Computed properties of Ni4SiGeO8 (F-43m)

This crystal was built from Ni2GeO4 (Fd-3m) by replacing 50% of the Ge by Si in an ordered pattern.

Method
Structure relaxed by PBEsol in the program Quantum ESPRESSO. Also run on that structure: the hybrid HSE06 (VASP) and PBE+U (GPAW; U = 6.2 eV on Ni 3d).

Computing times, on virtual CPUs of a shared server
Method | k-points | One run
PBEsol (Quantum ESPRESSO) | 5×5×5 | 3.7 min on 2 CPUs
PBE+U (GPAW) | 5×5×5 | not given
r2SCAN (VASP) | 5×5×5 | not given
HSE06 (VASP) | 3×3×3 | not given
One run is the wall time to compute the 14-atom cell from scratch, at fixed geometry with those k-points, plus any analysis of its bands, orbitals and charges, which differs between methods.

Bulk Ni4SiGeO8 was computed with parallel spins. At its relaxed geometry under PBEsol, one antiparallel start ends about 25 meV per magnetic atom higher, and no other order was tried.

Structure
{"space_group": "F-43m (No. 216)", "abc_angstrom": [8.113, 8.113, 8.113], "angles": [90, 90, 90], "sites": [["O", "16e", 0.1274, 0.1274, 0.6274], ["O", "16e", 0.1313, 0.1313, 0.1313], ["Ni", "16e", 0.1237, 0.1237, 0.8763], ["Si", "4c", 0.25, 0.25, 0.25], ["Ge", "4b", 0, 0, 0.5]]}

Properties
Band gap (eV): PBEsol gives 0.50, HSE06 gives 4.20, PBE+U gives 2.80
Formation energy (eV/atom): PBEsol gives −1.330
Spin moment per atom (μB): PBEsol gives 0.57, HSE06 gives 0.57, PBE+U gives 0.57
Volume per atom (Å³): PBEsol gives 9.54
Bulk modulus (GPa): PBEsol gives 214
Harmonic-mean electron mass (m_e): PBEsol gives 0.706

In PBEsol the conduction edge is mainly Ni d. r2SCAN in the program VASP disagrees on the harmonic-mean electron mass, giving 1.029 m_e.

Stability
At 0 K, PBEsol finds no imaginary vibration at the zone centre.